Relaxed structures: SnCdS2

In SnCdS2, every Sn atom was replaced by Ge or Pb. Each began in the structure of SnCdS2, and the atoms and the lattice relaxed within its symmetry.

GeCdS2 (P4/mmm), unstable to distortion according to a learned potential, relaxed in rVV10:
{"group": "P4/mmm", "cell": {"a": 3.9, "c": 5.514}, "sites": [["Cd", "1c", 0.5, 0.5, 0], ["Ge", "1b", 0, 0, 0.5], ["S", "1a", 0, 0, 0], ["S", "1d", 0.5, 0.5, 0.5]]}

PbCdS2 (P4/mmm), unstable to distortion according to a learned potential, relaxed in rVV10:
{"group": "P4/mmm", "cell": {"a": 4.102, "c": 5.796}, "sites": [["Cd", "1c", 0.5, 0.5, 0], ["Pb", "1b", 0, 0, 0.5], ["S", "1a", 0, 0, 0], ["S", "1d", 0.5, 0.5, 0.5]]}

PbCdS2 (P4/mmm), held on the lattice of SnCdS2, relaxed in rVV10:
{"group": "P4/mmm", "cell": {"a": 4.037, "c": 5.705}, "sites": [["Cd", "1c", 0.5, 0.5, 0], ["Pb", "1b", 0, 0, 0.5], ["S", "1a", 0, 0, 0], ["S", "1d", 0.5, 0.5, 0.5]]}
